Relaxed structures: YScN2

In YScN2, one N atom in 24 (site 4 of 4) was replaced by C, O or P. All runs used one cell of 48 atoms, in which the atoms and the lattice relaxed.

YScN2 (Cmmm), relaxed in r2SCAN+rVV10:
{"group": "Cmmm", "cell": {"a": 4.714, "b": 14.043, "c": 4.714}, "sites": [["N", "2a", 0, 0, 0], ["N", "2c", 0, 0.5, 0.5], ["N", "4i", 0, 0.3266, 0], ["N", "4j", 0, 0.1601, 0.5], ["Sc", "2d", 0, 0, 0.5], ["Sc", "4i", 0, 0.1666, 0], ["Y", "2b", 0, 0.5, 0], ["Y", "4j", 0, 0.3327, 0.5]]}

YScN2 (Cmmm), relaxed in HISS:
{"group": "Cmmm", "cell": {"a": 4.707, "b": 14.003, "c": 4.706}, "sites": [["N", "2a", 0, 0, 0], ["N", "2c", 0, 0.5, 0.5], ["N", "4i", 0, 0.3265, 0], ["N", "4j", 0, 0.1601, 0.5], ["Sc", "2d", 0, 0, 0.5], ["Sc", "4i", 0, 0.1667, 0], ["Y", "2b", 0, 0.5, 0], ["Y", "4j", 0, 0.3327, 0.5]]}

C substituting for N (site 4 of 4) in YScN2 (Cmmm), 1 in 24, relaxed in r2SCAN:
48
Lattice="-2.3635 -7.0521 -4.7323 -2.3635 7.0521 -4.7323 9.4545 0 -0.0003" pbc="T T T"
Y -2.361 -2.363 -7.095
Y 2.362 -2.36 -7.098
N 4.727 -2.26 -7.102
N 0.001 -2.244 -7.125
N -2.365 -0.008 -7.09
Sc -0.003 -0.003 -7.105
N 2.365 0.001 -7.101
Sc 4.73 -0.004 -7.101
N 0.006 2.258 -7.084
N 4.721 2.259 -7.079
Y -2.365 2.355 -7.071
Y 2.364 2.357 -7.1
Sc 2.365 -4.695 -4.734
Sc 7.09 -4.695 -4.731
C 0 -4.594 -4.732
N 4.727 -4.61 -4.733
N 2.389 -2.427 -4.734
N 7.066 -2.427 -4.731
Sc 0 -2.323 -4.732
Sc 4.727 -2.343 -4.733
N 0 0 -4.732
Y 2.368 -0.004 -4.737
N 4.727 -0.003 -4.733
Y 7.087 -0.004 -4.728
Sc 0 2.351 -4.732
N 2.364 2.442 -4.738
Sc 4.727 2.352 -4.733
N 7.091 2.442 -4.727
N 0 4.595 -4.732
N 4.727 4.604 -4.733
Sc 2.368 4.711 -4.733
Sc 7.087 4.711 -4.732
Y 0 7.03 -4.732
N 2.371 7.033 -4.738
N 7.084 7.033 -4.727
Y 4.727 7.05 -4.733
Y 2.361 -2.363 -2.37
Y 7.093 -2.36 -2.367
N 4.728 -2.26 -2.363
Sc 0.003 -0.003 -2.36
N 2.365 -0.008 -2.374
Sc 4.724 -0.004 -2.364
N 7.09 0.001 -2.364
N -0.005 2.258 -2.381
N 4.734 2.259 -2.386
Y 2.365 2.355 -2.394
Y 7.09 2.357 -2.366
N 0 -2.244 -2.34

C substituting for N (site 4 of 4) in YScN2 (Cmmm), 1 in 24, relaxed in PBEsol:
48
Lattice="-2.3443 -7.0019 -4.6971 -2.3443 7.0019 -4.6971 9.3781 0 -0.0004" pbc="T T T"
N 0.001 -2.228 -7.073
Sc -0.002 -0.004 -7.052
Y -2.342 -2.348 -7.042
Y 2.342 -2.345 -7.045
N 4.689 -2.244 -7.048
N -2.345 -0.007 -7.038
N 2.346 0.001 -7.048
Sc 4.692 -0.004 -7.049
N 0.006 2.244 -7.033
N 4.683 2.245 -7.027
Y -2.346 2.339 -7.019
Y 2.345 2.341 -7.047
Sc 2.348 -4.664 -4.698
Sc 7.03 -4.664 -4.697
C 0 -4.562 -4.697
N 4.689 -4.58 -4.697
N 2.368 -2.407 -4.699
N 7.011 -2.407 -4.696
Sc 0 -2.305 -4.697
Sc 4.689 -2.324 -4.697
N 0 0 -4.697
Y 2.348 -0.004 -4.701
N 4.689 -0.003 -4.697
Y 7.03 -0.004 -4.694
Sc 0 2.331 -4.697
Sc 4.689 2.333 -4.697
N 2.344 2.422 -4.703
N 7.035 2.422 -4.692
N 0 4.566 -4.697
N 4.689 4.574 -4.697
Sc 2.348 4.677 -4.698
Sc 7.03 4.677 -4.697
Y 0 6.979 -4.697
N 2.351 6.985 -4.703
Y 4.689 6.999 -4.697
N 7.028 6.985 -4.691
Y 2.342 -2.348 -2.353
N 2.346 -0.007 -2.357
N -0.005 2.244 -2.361
N 4.695 2.245 -2.368
Y 2.346 2.339 -2.376
Y 7.036 -2.345 -2.35
N 0 -2.228 -2.321
N 4.69 -2.244 -2.347
Sc 0.003 -0.004 -2.342
Sc 4.686 -0.004 -2.346
N 7.033 0.001 -2.346
Y 7.033 2.341 -2.348

C substituting for N (site 4 of 4) in YScN2 (Cmmm), 1 in 24, relaxed in r2SCAN+rVV10:
48
Lattice="-2.3585 -7.0382 -4.7215 -2.3585 7.0382 -4.7215 9.4345 0 -0.0003" pbc="T T T"
Y -2.356 -2.36 -7.078
Y 2.356 -2.356 -7.082
N 4.717 -2.255 -7.086
N 0.001 -2.239 -7.107
N -2.36 -0.007 -7.074
Sc -0.003 -0.003 -7.089
N 2.36 0.001 -7.085
Sc 4.72 -0.004 -7.085
N 0.006 2.254 -7.068
N 4.711 2.254 -7.064
Y -2.359 2.351 -7.055
Y 2.359 2.353 -7.083
Sc 2.361 -4.687 -4.723
Sc 7.073 -4.687 -4.72
C 0 -4.585 -4.722
N 4.717 -4.602 -4.722
N 2.384 -2.421 -4.723
N 7.05 -2.421 -4.72
Sc 0 -2.317 -4.722
Sc 4.717 -2.337 -4.722
N 0 0.002 -4.722
Y 2.363 -0.004 -4.726
N 4.717 -0.002 -4.722
Y 7.072 -0.004 -4.718
Sc 0 2.344 -4.722
Sc 4.717 2.346 -4.722
N 2.359 2.437 -4.727
N 7.076 2.437 -4.717
N 0 4.586 -4.722
N 4.717 4.596 -4.722
Sc 2.363 4.702 -4.723
Sc 7.072 4.702 -4.72
Y 0 7.015 -4.722
N 2.366 7.02 -4.726
Y 4.717 7.036 -4.722
N 7.069 7.02 -4.717
Y 2.356 -2.36 -2.365
Y 7.078 -2.356 -2.362
N 4.718 -2.255 -2.358
Sc 0.003 -0.003 -2.354
N 2.36 -0.007 -2.369
Sc 4.714 -0.004 -2.358
N 7.075 0.001 -2.359
N -0.005 2.254 -2.375
N 4.724 2.254 -2.38
Y 2.36 2.351 -2.388
Y 7.075 2.353 -2.36
N 0 -2.239 -2.336

O substituting for N (site 4 of 4) in YScN2 (Cmmm), 1 in 24, relaxed in r2SCAN:
48
Lattice="-2.3621 -7.0329 -4.714 -2.3621 7.0329 -4.714 9.4476 0 0.0005" pbc="T T T"
Y -2.362 -2.353 -7.065
Y 2.361 -2.353 -7.065
N 4.724 -2.257 -7.08
N -2.362 0.013 -7.084
Sc 0.002 0.004 -7.082
N 2.362 0.002 -7.068
Sc 4.721 0 -7.076
N -0.003 2.258 -7.084
N 4.726 2.258 -7.097
Y -2.362 2.355 -7.072
Y 2.362 2.352 -7.057
N -0.001 -2.267 -7.041
N -2.361 -7.018 -4.723
N 2.36 -7.018 -4.705
Sc 2.446 -4.695 -4.717
Sc 7.001 -4.695 -4.71
O 0 -4.626 -4.714
N 4.724 -4.605 -4.714
N -2.353 -2.448 -4.716
N 2.352 -2.448 -4.712
Sc 0 -2.262 -4.714
Sc 4.724 -2.322 -4.714
N 0 -0.03 -4.714
Y 2.367 0.007 -4.711
N 4.724 -0.011 -4.714
Y 7.08 0.007 -4.717
Sc 4.724 2.35 -4.714
N -2.36 2.433 -4.731
Sc 0 2.353 -4.714
N 2.36 2.433 -4.696
N 0 4.606 -4.714
N 4.724 4.59 -4.714
Sc 2.363 4.682 -4.721
Sc 7.084 4.682 -4.706
Y 0 7.003 -4.714
Y 4.724 7.009 -4.714
Y 2.361 -2.353 -2.363
Y 7.086 -2.353 -2.363
N 0 -2.267 -2.387
Sc 4.727 0 -2.351
N 7.085 0.002 -2.359
Y 2.362 2.355 -2.355
Y 7.086 2.352 -2.37
N 4.723 -2.257 -2.347
Sc -0.003 0.004 -2.346
N 2.362 0.013 -2.344
N 0.002 2.258 -2.343
N 4.721 2.258 -2.331

O substituting for N (site 4 of 4) in YScN2 (Cmmm), 1 in 24, relaxed in PBEsol:
48
Lattice="-2.3438 -6.9807 -4.6793 -2.3438 6.9807 -4.6793 9.374 0 0.0006" pbc="T T T"
Y -2.344 -2.336 -7.014
N -0.001 -2.251 -6.99
Y 2.343 -2.336 -7.014
N 4.687 -2.241 -7.027
N -2.344 0.012 -7.031
Sc 0.002 0.003 -7.028
N 2.343 0.002 -7.016
Sc 4.683 -0.001 -7.022
N -0.003 2.244 -7.032
N 4.689 2.243 -7.043
Y -2.344 2.339 -7.021
Y 2.343 2.336 -7.006
N -2.342 -6.967 -4.687
N 2.342 -6.967 -4.671
Sc 2.422 -4.663 -4.682
Sc 6.951 -4.663 -4.676
O 0 -4.593 -4.679
N 4.687 -4.575 -4.679
N -2.334 -2.428 -4.681
N 2.334 -2.428 -4.677
Sc 0 -2.25 -4.679
Sc 4.687 -2.305 -4.679
N 0 -0.027 -4.679
Y 2.348 0.006 -4.676
N 4.687 -0.011 -4.679
Y 7.026 0.006 -4.682
Sc 0 2.331 -4.679
Sc 4.687 2.329 -4.679
N -2.342 2.412 -4.696
N 2.341 2.412 -4.662
N 0 4.575 -4.679
N 4.687 4.559 -4.679
Sc 2.345 4.652 -4.684
Sc 7.029 4.652 -4.673
Y 0 6.954 -4.679
Y 4.687 6.959 -4.679
N 0 -2.251 -2.368
Y 7.03 2.336 -2.352
Y 2.343 -2.336 -2.345
Y 7.03 -2.336 -2.344
N 4.687 -2.241 -2.331
Sc -0.003 0.003 -2.331
N 2.343 0.012 -2.328
Sc 4.69 -0.001 -2.335
N 7.03 0.002 -2.342
N 0.002 2.244 -2.326
N 4.685 2.243 -2.314
Y 2.343 2.339 -2.337

O substituting for N (site 4 of 4) in YScN2 (Cmmm), 1 in 24, relaxed in r2SCAN+rVV10:
48
Lattice="-2.3568 -7.018 -4.7037 -2.3568 7.018 -4.7037 9.4261 0 0.0005" pbc="T T T"
N 4.713 -2.252 -7.063
N -2.357 0.013 -7.068
Sc 0.002 0.004 -7.065
N 2.356 0.002 -7.052
Sc 4.71 0 -7.06
N -0.003 2.254 -7.069
N 4.715 2.253 -7.081
Y -2.357 2.351 -7.057
Y -2.357 -2.348 -7.05
N -0.001 -2.262 -7.026
Y 2.356 -2.348 -7.05
Y 2.356 2.348 -7.042
N -2.355 -7.003 -4.712
N 2.354 -7.003 -4.695
Sc 2.438 -4.686 -4.706
Sc 6.988 -4.686 -4.7
O 0 -4.615 -4.704
N 4.713 -4.596 -4.703
N -2.346 -2.444 -4.706
N 2.345 -2.444 -4.701
Sc 0 -2.261 -4.704
Sc 4.713 -2.317 -4.703
N 0 -0.027 -4.704
Y 2.361 0.007 -4.7
N 4.713 -0.011 -4.703
Y 7.064 0.007 -4.706
Sc 0 2.345 -4.704
Sc 4.713 2.343 -4.703
N -2.355 2.427 -4.721
N 2.354 2.427 -4.686
N 0 4.596 -4.704
N 4.713 4.581 -4.703
Sc 2.358 4.674 -4.71
Sc 7.068 4.674 -4.697
Y 0 6.99 -4.704
Y 4.713 6.995 -4.703
N 0 -2.262 -2.381
Y 2.356 -2.348 -2.357
Y 7.07 -2.348 -2.357
N 7.069 0.002 -2.354
Y 7.069 2.348 -2.365
Y 2.356 2.351 -2.351
N 4.713 -2.252 -2.343
Sc -0.003 0.004 -2.342
N 2.356 0.013 -2.339
Sc 4.716 0 -2.347
N 0.002 2.254 -2.338
N 4.71 2.253 -2.326

P substituting for N (site 4 of 4) in YScN2 (Cmmm), 1 in 24, relaxed in r2SCAN:
48
Lattice="-2.3738 -7.087 -4.774 -2.3738 7.087 -4.774 9.5006 0 -0.0027" pbc="T T T"
N 4.734 -0.011 -9.538
Y 2.369 -2.383 -7.157
N 4.753 -2.266 -7.178
N 0.002 -2.224 -7.213
Sc -0.003 0.001 -7.196
N 2.38 -0.002 -7.17
Sc 4.758 -0.01 -7.175
Y 2.375 2.358 -7.15
Y -2.365 -2.394 -7.14
N -2.378 -0.011 -7.145
N 0.018 2.27 -7.12
N 4.735 2.272 -7.128
Y -2.374 2.342 -7.005
Sc 2.514 -4.744 -4.792
Sc 6.99 -4.744 -4.759
P 0.001 -4.597 -4.775
N 4.752 -4.643 -4.776
N 2.443 -2.4 -4.782
N 7.061 -2.4 -4.77
Sc 4.752 -2.328 -4.776
Sc 0.001 -2.149 -4.775
N 0.001 0.011 -4.775
Y 2.404 -0.015 -4.799
N 4.752 0.004 -4.776
Y 7.1 -0.015 -4.753
Sc 0.001 2.363 -4.775
Sc 4.752 2.361 -4.776
N 2.388 2.461 -4.816
N 0.001 4.6 -4.775
N 4.752 4.627 -4.776
Sc 2.394 4.725 -4.796
Sc 7.109 4.725 -4.756
Y 0.001 6.95 -4.775
Y 4.752 7.04 -4.776
N 7.115 2.461 -4.736
Y 2.376 2.342 -2.545
Y 2.367 -2.394 -2.409
Y 7.134 -2.383 -2.395
N 4.751 -2.266 -2.374
Sc 0.005 0.001 -2.353
N 2.38 -0.011 -2.405
Sc 4.745 -0.01 -2.377
N 7.124 -0.002 -2.382
N -0.016 2.27 -2.43
N 4.768 2.272 -2.424
Y 7.128 2.358 -2.402
N 0.001 -2.224 -2.336
N 4.77 -0.011 -0.014

P substituting for N (site 4 of 4) in YScN2 (Cmmm), 1 in 24, relaxed in PBEsol:
48
Lattice="-2.3551 -7.0336 -4.7338 -2.3551 7.0336 -4.7338 9.4247 0 -0.0022" pbc="T T T"
N 4.697 -0.007 -9.458
Y -2.347 -2.378 -7.081
Y 2.35 -2.368 -7.096
N 4.714 -2.252 -7.113
N 0.002 -2.211 -7.147
N -2.359 -0.009 -7.087
Sc -0.003 0.001 -7.133
N 2.361 -0.002 -7.11
Sc 4.719 -0.01 -7.111
N 0.017 2.255 -7.067
Y 2.358 2.34 -7.094
N 4.699 2.257 -7.067
Y -2.356 2.326 -6.945
Y 2.382 -0.015 -4.758
N 2.366 2.442 -4.776
Sc 2.373 4.689 -4.756
Sc 2.493 -4.713 -4.746
Sc 6.934 -4.713 -4.725
P 0.001 -4.562 -4.734
N 4.713 -4.609 -4.735
N 2.416 -2.379 -4.74
N 7.011 -2.379 -4.731
Sc 4.713 -2.313 -4.735
Sc 0.001 -2.132 -4.734
N 0.001 0.021 -4.734
N 4.713 0.008 -4.735
Y 7.045 -0.015 -4.713
Sc 0.001 2.339 -4.734
Sc 4.713 2.338 -4.735
N 7.061 2.442 -4.695
N 0.001 4.568 -4.734
N 4.713 4.597 -4.735
Sc 7.054 4.689 -4.715
Y 0.001 6.897 -4.734
Y 4.713 6.985 -4.735
Y 2.358 2.326 -2.523
Y 2.349 -2.378 -2.388
Y 7.077 -2.368 -2.375
N 4.713 -2.252 -2.358
N 2.361 -0.009 -2.382
Sc 4.708 -0.01 -2.36
N 7.066 -0.002 -2.361
N -0.015 2.255 -2.402
N 4.728 2.257 -2.404
Y 7.069 2.34 -2.377
N 0.001 -2.211 -2.321
Sc 0.005 0.001 -2.336
N 4.729 -0.007 -0.013

P substituting for N (site 4 of 4) in YScN2 (Cmmm), 1 in 24, relaxed in r2SCAN+rVV10:
48
Lattice="-2.3687 -7.0722 -4.7626 -2.3687 7.0722 -4.7626 9.4798 0 -0.0024" pbc="T T T"
N 4.723 -0.01 -9.515
N 4.742 -2.262 -7.159
N 0.002 -2.221 -7.195
Sc -0.003 0.002 -7.178
N 2.374 -0.002 -7.153
Sc 4.748 -0.009 -7.156
Y -2.36 -2.389 -7.123
Y 2.364 -2.379 -7.139
N -2.372 -0.011 -7.128
N 0.018 2.265 -7.106
N 4.725 2.267 -7.11
Y 2.371 2.354 -7.134
Y -2.369 2.338 -6.988
Sc 2.507 -4.736 -4.778
Sc 6.975 -4.736 -4.75
P 0.001 -4.588 -4.763
N 4.741 -4.633 -4.764
N 2.435 -2.395 -4.77
N 7.047 -2.395 -4.759
Sc 4.741 -2.323 -4.764
Sc 0.001 -2.145 -4.763
N 0.001 0.016 -4.763
Y 2.397 -0.014 -4.787
N 4.741 0.006 -4.764
Sc 0.001 2.355 -4.763
Sc 4.741 2.354 -4.764
N 2.381 2.456 -4.805
N 0.001 4.589 -4.763
N 4.741 4.617 -4.764
Sc 2.388 4.715 -4.785
Y 0.001 6.935 -4.763
Y 4.741 7.024 -4.764
Y 7.085 -0.014 -4.741
N 7.101 2.456 -4.723
Sc 7.094 4.715 -4.744
Y 2.371 2.338 -2.539
Y 2.362 -2.389 -2.404
Y 7.118 -2.379 -2.39
N 4.74 -2.262 -2.369
N 2.374 -0.011 -2.399
Sc 4.735 -0.009 -2.372
N 7.108 -0.002 -2.376
N -0.016 2.265 -2.42
N 4.757 2.267 -2.419
Y 7.111 2.354 -2.394
N 0.001 -2.221 -2.332
Sc 0.006 0.002 -2.348
N 4.759 -0.01 -0.014

P substituting for N (site 4 of 4) in YScN2 (Cmmm), 1 in 24, relaxed in HISS:
48
Lattice="-2.3654 -7.0511 -4.7576 -2.3654 7.0511 -4.7576 9.4668 0 -0.0025" pbc="T T T"
N 4.736 -2.255 -7.153
N 0.002 -2.215 -7.185
Sc -0.004 0.003 -7.174
Sc 4.742 -0.007 -7.151
Y -2.356 -2.379 -7.116
Y 2.361 -2.367 -7.133
N -2.369 -0.012 -7.119
N 2.371 -0.003 -7.146
N 0.019 2.256 -7.094
N 4.718 2.259 -7.101
Y 2.367 2.35 -7.123
Y -2.365 2.336 -6.981
Sc 2.507 -4.711 -4.777
P 0.001 -4.581 -4.758
N 4.735 -4.624 -4.759
N 2.435 -2.397 -4.766
N 7.034 -2.397 -4.753
Sc 4.735 -2.309 -4.759
Sc 0.001 -2.137 -4.758
N 0.001 0.005 -4.758
Y 2.395 -0.01 -4.782
N 4.735 -0.001 -4.759
Sc 0.001 2.351 -4.758
N 2.38 2.443 -4.798
Sc 4.735 2.352 -4.759
N 0.001 4.574 -4.758
N 4.735 4.599 -4.759
Sc 2.387 4.707 -4.781
Y 0.001 6.915 -4.758
N 2.388 7.029 -4.771
Y 4.735 7.008 -4.759
Sc 6.962 -4.711 -4.742
Y 7.075 -0.01 -4.737
N 7.09 2.443 -4.721
Sc 7.083 4.707 -4.738
N 7.081 7.029 -4.748
Y 2.368 2.336 -2.535
Y 2.359 -2.379 -2.401
Y 7.109 -2.367 -2.386
N 4.734 -2.255 -2.365
N 2.371 -0.012 -2.397
Sc 4.727 -0.007 -2.368
N 7.098 -0.003 -2.373
N -0.016 2.256 -2.423
N 4.752 2.259 -2.417
Y 7.102 2.35 -2.396
N 0.001 -2.215 -2.331
Sc 0.007 0.003 -2.342
